TiMoIr3Co3 (P-4m2)

TiMoIr3Co3 was modelled from TiMoRu3Co3 (P-4m2; itself made from TaCo3 by substitution) by replacing Ru by Ir.

How was it computed?
We optimised the atoms and lattice with plane-wave PBEsol in VASP, keeping the symmetry. We then ran revTPSS (VASP) on the result. For comparison we relaxed it with the machine-learned potential MACE-MPA-0.

Computing times, on virtual CPUs of a shared server
Method | k-points | One run
PBEsol (VASP) | 10×10×5 | 2.6 min on 1 CPU
revTPSS (VASP) | 10×10×5 | 6.8 min on 2 CPUs
MACE-MPA-0 | n/a | under 1 s on 1 CPU
One run is the wall time to compute the 8-atom cell from scratch, at fixed geometry with those k-points, plus any analysis of its bands, orbitals and charges, which differs between methods.

The density of states is a broadened average over interpolated bands, and can be 20% or more from the value at the Fermi level itself. The properties listed below are for a state with no moment on Co.

What does the calculation predict?
Method | Formation energy (eV/atom) | Volume per atom (Å³) | Bulk modulus (GPa) | Density of states at E_F (states/eV per atom)
PBEsol | −0.356 | 12.74 | n/a | 0.68
MACE-MPA-0 | −0.321 | 13.31 | 269 | n/a
revTPSS | n/a | n/a | n/a | 0.59

It has no band gap in PBEsol, and the states at the Fermi level are mainly Co d and Ir d.

What is known of its stability?
At 0 K, MACE-MPA-0 finds no imaginary vibration in a supercell of 32 atoms.

Where are the atoms?
{"space_group": "P-4m2 (No. 115)", "abc_angstrom": [3.711, 3.711, 7.397], "angles": [90, 90, 90], "sites": [["Ti", "1a", 0, 0, 0], ["Co", "1b", 0.5, 0.5, 0], ["Co", "2g", 0.5, 0, 0.2514], ["Mo", "1d", 0, 0, 0.5], ["Ir", "2g", 0, 0.5, 0.2418], ["Ir", "1c", 0.5, 0.5, 0.5]]}